Relaxed structures: KBiF6

In KBiF6, one K atom in 4 was replaced by Rb or Cs. All runs used one cell of 32 atoms, in which the atoms and the lattice relaxed.

KBiF6 (Ia-3), relaxed in PBE (Quantum ESPRESSO):
{"group": "Ia-3", "cell": {"a": 10.662}, "sites": [["Bi", "8a", 0, 0, 0], ["F", "48e", 0.0608, 0.1137, 0.6414], ["K", "8b", 0.25, 0.25, 0.25]]}

Rb substituting for K in KBiF6 (Ia-3), 1 in 4, relaxed in PBE (Quantum ESPRESSO):
{"group": "R-3", "cell": {"a": 15.274, "c": 9.209}, "sites": [["Bi", "3a", 0, 0, 0], ["Bi", "9e", 0, 0.5, 0], ["F", "18f", 0.015, 0.7379, 0.3083], ["F", "18f", 0.0328, 0.4881, 0.7885], ["F", "18f", 0.0499, 0.1244, 0.8703], ["F", "18f", 0.0513, 0.1943, 0.3903], ["K", "9d", 0, 0.5, 0.5], ["Rb", "3b", 0, 0, 0.5]]}

Cs substituting for K in KBiF6 (Ia-3), 1 in 4, relaxed in PBE (Quantum ESPRESSO):
{"group": "R-3", "cell": {"a": 15.508, "c": 9.212}, "sites": [["Bi", "3a", 0, 0, 0], ["Bi", "9e", 0, 0.5, 0], ["Cs", "3b", 0, 0, 0.5], ["F", "18f", 0.0164, 0.7465, 0.3054], ["F", "18f", 0.0277, 0.4844, 0.7875], ["F", "18f", 0.0473, 0.1992, 0.3859], ["F", "18f", 0.0519, 0.123, 0.8707], ["K", "9d", 0, 0.5, 0.5]]}
